Relaxed structures: Ge3Si

The amount of Sb in Ge3Si was varied, by putting it in place of one Si atom in cells of 32 and 16 atoms. In each cell the atoms and the lattice relaxed.

Ge3Si (P-6m2), relaxed in PBEsol (Quantum ESPRESSO):
{"group": "P-6m2", "cell": {"a": 3.954, "c": 12.964}, "sites": [["Ge", "2g", 0, 0, 0.16], ["Ge", "2h", "1/3", "2/3", 0.095], ["Ge", "2i", "2/3", "1/3", 0.4045], ["Si", "2g", 0, 0, 0.3443]]}

Ge3Si (P-6m2), relaxed in LDA (GPAW):
{"group": "P-6m2", "cell": {"a": 3.93, "c": 12.889}, "sites": [["Ge", "2g", 0, 0, 0.1597], ["Ge", "2h", "1/3", "2/3", 0.0949], ["Ge", "2i", "2/3", "1/3", 0.4046], ["Si", "2g", 0, 0, 0.3443]]}

Sb substituting for Si in Ge3Si (P-6m2), 12.5% Sb, relaxed in r2SCAN (VASP):
{"group": "P3m1", "cell": {"a": 8.005, "c": 13.02}, "sites": [["Ge", "1a", 0, 0, 0.16], ["Ge", "1a", 0, 0, 0.8565], ["Ge", "1b", "1/3", "2/3", 0.4023], ["Ge", "1b", "1/3", "2/3", 0.5943], ["Ge", "1c", "2/3", "1/3", 0.0963], ["Ge", "1c", "2/3", "1/3", 0.9056], ["Ge", "3d", 0, 0.5, 0.1595], ["Ge", "3d", 0.1674, 0.3347, 0.0974], ["Ge", "3d", 0.1696, 0.3392, 0.9072], ["Ge", "3d", 0.3364, 0.1682, 0.4001], ["Ge", "3d", 0.3595, 0.1797, 0.5899], ["Ge", "3d", 0.5006, 0.0012, 0.841], ["Sb", "1a", 0, 0, 0.6553], ["Si", "1a", 0, 0, 0.3453], ["Si", "3d", 0.0006, 0.5003, 0.3429], ["Si", "3d", 0.0028, 0.5014, 0.6569]]}

Sb substituting for Si in Ge3Si (P-6m2), 12.5% Sb, relaxed in PBEsol (Quantum ESPRESSO):
{"group": "P3m1", "cell": {"a": 8.004, "c": 13.0}, "sites": [["Ge", "1a", 0, 0, 0.1601], ["Ge", "1a", 0, 0, 0.8568], ["Ge", "1b", "1/3", "2/3", 0.4022], ["Ge", "1b", "1/3", "2/3", 0.5942], ["Ge", "1c", "2/3", "1/3", 0.0964], ["Ge", "1c", "2/3", "1/3", 0.9056], ["Ge", "3d", 0, 0.5, 0.1594], ["Ge", "3d", 0.1672, 0.3345, 0.0974], ["Ge", "3d", 0.1696, 0.3392, 0.907], ["Ge", "3d", 0.3364, 0.1682, 0.3998], ["Ge", "3d", 0.3601, 0.18, 0.5898], ["Ge", "3d", 0.5007, 0.0014, 0.8413], ["Sb", "1a", 0, 0, 0.6551], ["Si", "1a", 0, 0, 0.3456], ["Si", "3d", 0.0008, 0.5004, 0.343], ["Si", "3d", 0.0033, 0.5016, 0.657]]}

Sb substituting for Si in Ge3Si (P-6m2), 12.5% Sb, relaxed in LDA (GPAW):
{"group": "P3m1", "cell": {"a": 7.948, "c": 12.911}, "sites": [["Ge", "1a", 0, 0, 0.1594], ["Ge", "1a", 0, 0, 0.8567], ["Ge", "1b", "1/3", "2/3", 0.4025], ["Ge", "1b", "1/3", "2/3", 0.5942], ["Ge", "1c", "2/3", "1/3", 0.0964], ["Ge", "1c", "2/3", "1/3", 0.9057], ["Ge", "3d", 0.0001, 0.5, 0.1592], ["Ge", "3d", 0.1674, 0.3348, 0.0972], ["Ge", "3d", 0.1698, 0.3396, 0.9071], ["Ge", "3d", 0.3361, 0.168, 0.3999], ["Ge", "3d", 0.3589, 0.1795, 0.5898], ["Ge", "3d", 0.5007, 0.0013, 0.8414], ["Sb", "1a", 0, 0, 0.6554], ["Si", "1a", 0, 0, 0.3452], ["Si", "3d", 0.0008, 0.5004, 0.343], ["Si", "3d", 0.0031, 0.5016, 0.657]]}

Sb substituting for Si in Ge3Si (P-6m2), 25% Sb, relaxed in r2SCAN (VASP):
16
Lattice="0 -1.9954 -3.4561 0 -1.9954 3.4561 -26.914 0 0" pbc="T T T"
Ge -21.524 -1.995 -1.152
Ge -19.037 -1.995 -1.152
Ge -7.564 -1.995 -1.152
Ge -5.064 -1.995 -1.152
Ge -24.692 0 0
Si -22.297 0 0
Si -18.264 0 0
Ge -15.868 0 0
Ge -11.723 0 0
Sb -8.851 0 0
Si -4.313 0 0
Ge -1.917 0 0
Ge -25.526 -1.995 1.152
Ge -15.037 -1.995 1.152
Ge -12.551 -1.995 1.152
Ge -1.084 -1.995 1.152

Sb substituting for Si in Ge3Si (P-6m2), 25% Sb, relaxed in PBEsol (Quantum ESPRESSO):
16
Lattice="0 -1.9972 -3.4593 0 -1.9972 3.4593 -26.757 0 0" pbc="T T T"
Ge -21.398 -1.997 -1.153
Ge -18.915 -1.997 -1.153
Ge -7.536 -1.997 -1.153
Ge -5.042 -1.997 -1.153
Ge -24.556 0 0
Si -22.161 0 0
Si -18.154 0 0
Ge -15.758 0 0
Ge -11.629 0 0
Sb -8.816 0 0
Si -4.311 0 0
Ge -1.917 0 0
Ge -25.382 -1.997 1.153
Ge -14.936 -1.997 1.153
Ge -12.452 -1.997 1.153
Ge -1.094 -1.997 1.153

Sb substituting for Si in Ge3Si (P-6m2), 25% Sb, relaxed in LDA (GPAW):
16
Lattice="0 -1.9825 -3.4337 0 -1.9825 3.4337 -26.5848 0 0" pbc="T T T"
Ge -21.256 -1.982 -1.145
Ge -18.791 -1.982 -1.145
Ge -7.505 -1.982 -1.145
Ge -5.031 -1.982 -1.145
Ge -24.399 0 0
Si -22.018 0 0
Si -18.029 0 0
Ge -15.644 0 0
Ge -11.545 0 0
Sb -8.768 0 0
Si -4.291 0 0
Ge -1.907 0 0
Ge -25.22 -1.982 1.145
Ge -14.825 -1.982 1.145
Ge -12.363 -1.982 1.145
Ge -1.086 -1.982 1.145
